Relaxed structures: Ti3Pt

In Ti3Pt, one Ti atom in 24 was replaced by Ca or Ge. All runs used one cell of 32 atoms, in which the atoms and the lattice relaxed.

Ca substituting for Ti in Ti3Pt (Pm-3n), 1 in 24, relaxed in r2SCAN:
{"group": "I-4m2", "cell": {"a": 10.124, "c": 10.093}, "sites": [["Ca", "2d", 0, 0.5, 0.75], ["Pt", "8i", 0, 0.2441, 0.8791], ["Pt", "8i", 0, 0.2484, 0.3749], ["Ti", "2a", 0, 0, 0], ["Ti", "2b", 0, 0, 0.5], ["Ti", "2c", 0, 0.5, 0.25], ["Ti", "4e", 0, 0, 0.2499], ["Ti", "4f", 0, 0.5, 0.0146], ["Ti", "16j", 0.1258, 0.249, 0.1253], ["Ti", "16j", 0.1269, 0.2423, 0.6241]]}

Ca substituting for Ti in Ti3Pt (Pm-3n), 1 in 24, relaxed in PBEsol:
{"group": "I-4m2", "cell": {"a": 10.032, "c": 10.02}, "sites": [["Ca", "2d", 0, 0.5, 0.75], ["Pt", "8i", 0, 0.2441, 0.8788], ["Pt", "8i", 0, 0.2488, 0.3751], ["Ti", "2a", 0, 0, 0], ["Ti", "2b", 0, 0, 0.5], ["Ti", "2c", 0, 0.5, 0.25], ["Ti", "4e", 0, 0, 0.2505], ["Ti", "4f", 0, 0.5, 0.0141], ["Ti", "16j", 0.1254, 0.2492, 0.1256], ["Ti", "16j", 0.127, 0.2435, 0.6239]]}

Ca substituting for Ti in Ti3Pt (Pm-3n), 1 in 24, relaxed in HSE03:
{"group": "I-4m2", "cell": {"a": 10.154, "c": 10.015}, "sites": [["Ca", "2d", 0, 0.5, 0.75], ["Pt", "8i", 0, 0.2443, 0.8794], ["Pt", "8i", 0, 0.2482, 0.3758], ["Ti", "2a", 0, 0, 0], ["Ti", "2b", 0, 0, 0.5], ["Ti", "2c", 0, 0.5, 0.25], ["Ti", "4e", 0, 0, 0.2494], ["Ti", "4f", 0, 0.5, 0.0196], ["Ti", "16j", 0.1266, 0.248, 0.125], ["Ti", "16j", 0.1276, 0.2397, 0.6248]]}

Ca substituting for Ti in Ti3Pt (Pm-3n), 1 in 24, relaxed in HSE06:
{"group": "I-4m2", "cell": {"a": 10.182, "c": 9.955}, "sites": [["Ca", "2d", 0, 0.5, 0.75], ["Pt", "8i", 0, 0.2445, 0.8793], ["Pt", "8i", 0, 0.2484, 0.3762], ["Ti", "2a", 0, 0, 0], ["Ti", "2b", 0, 0, 0.5], ["Ti", "2c", 0, 0.5, 0.25], ["Ti", "4e", 0, 0, 0.249], ["Ti", "4f", 0, 0.5, 0.0206], ["Ti", "16j", 0.127, 0.2471, 0.1245], ["Ti", "16j", 0.1278, 0.2374, 0.6254]]}

Ge substituting for Ti in Ti3Pt (Pm-3n), 1 in 24, relaxed in r2SCAN:
{"group": "I-4m2", "cell": {"a": 9.985, "c": 10.138}, "sites": [["Ge", "2a", 0, 0, 0], ["Pt", "8i", 0, 0.2496, 0.3744], ["Pt", "8i", 0, 0.2527, 0.8719], ["Ti", "2b", 0, 0, 0.5], ["Ti", "2c", 0, 0.5, 0.25], ["Ti", "2d", 0, 0.5, 0.75], ["Ti", "4e", 0, 0, 0.2521], ["Ti", "4f", 0, 0.5, 0.0014], ["Ti", "16j", 0.1249, 0.2478, 0.6233], ["Ti", "16j", 0.1251, 0.2489, 0.1244]]}

Ge substituting for Ti in Ti3Pt (Pm-3n), 1 in 24, relaxed in PBEsol:
{"group": "I-4m2", "cell": {"a": 9.911, "c": 10.043}, "sites": [["Ge", "2a", 0, 0, 0], ["Pt", "8i", 0, 0.2498, 0.3744], ["Pt", "8i", 0, 0.2525, 0.8725], ["Ti", "2b", 0, 0, 0.5], ["Ti", "2c", 0, 0.5, 0.25], ["Ti", "2d", 0, 0.5, 0.75], ["Ti", "4e", 0, 0, 0.2527], ["Ti", "4f", 0, 0.5, 0.0016], ["Ti", "16j", 0.1248, 0.2483, 0.6232], ["Ti", "16j", 0.1252, 0.2487, 0.1247]]}

Ge substituting for Ti in Ti3Pt (Pm-3n), 1 in 24, relaxed in HSE03:
{"group": "I-4m2", "cell": {"a": 9.961, "c": 10.142}, "sites": [["Ge", "2a", 0, 0, 0], ["Pt", "8i", 0, 0.2495, 0.3743], ["Pt", "8i", 0, 0.2514, 0.8719], ["Ti", "2b", 0, 0, 0.5], ["Ti", "2c", 0, 0.5, 0.25], ["Ti", "2d", 0, 0.5, 0.75], ["Ti", "4e", 0, 0, 0.2528], ["Ti", "4f", 0, 0.5, 0.0009], ["Ti", "16j", 0.1249, 0.2472, 0.6235], ["Ti", "16j", 0.1252, 0.2496, 0.1244]]}

Ge substituting for Ti in Ti3Pt (Pm-3n), 1 in 24, relaxed in HSE06:
{"group": "I-4m2", "cell": {"a": 9.949, "c": 10.143}, "sites": [["Ge", "2a", 0, 0, 0], ["Pt", "8i", 0, 0.2495, 0.3744], ["Pt", "8i", 0, 0.251, 0.8719], ["Ti", "2b", 0, 0, 0.5], ["Ti", "2c", 0, 0.5, 0.25], ["Ti", "2d", 0, 0.5, 0.75], ["Ti", "4e", 0, 0, 0.253], ["Ti", "4f", 0, 0.5, 0.0004], ["Ti", "16j", 0.1249, 0.247, 0.6236], ["Ti", "16j", 0.1252, 0.25, 0.1244]]}
